Relaxed structures: Li7Cu2N3

In Li7Cu2N3, every Cu atom was replaced by Ag or Au. Each began in the structure of Li7Cu2N3, and the atoms and the lattice relaxed within its symmetry.

Li7Cu2N3 (R-3m), relaxed in PBE (VASP):
{"group": "R-3m", "cell": {"a": 6.379, "c": 11.172}, "sites": [["Cu", "6c", 0, 0, 0.3333], ["Li", "3a", 0, 0, 0], ["Li", "18g", 0, 0.334, 0.5], ["N", "3b", 0, 0, 0.5], ["N", "6c", 0, 0, 0.1671]]}
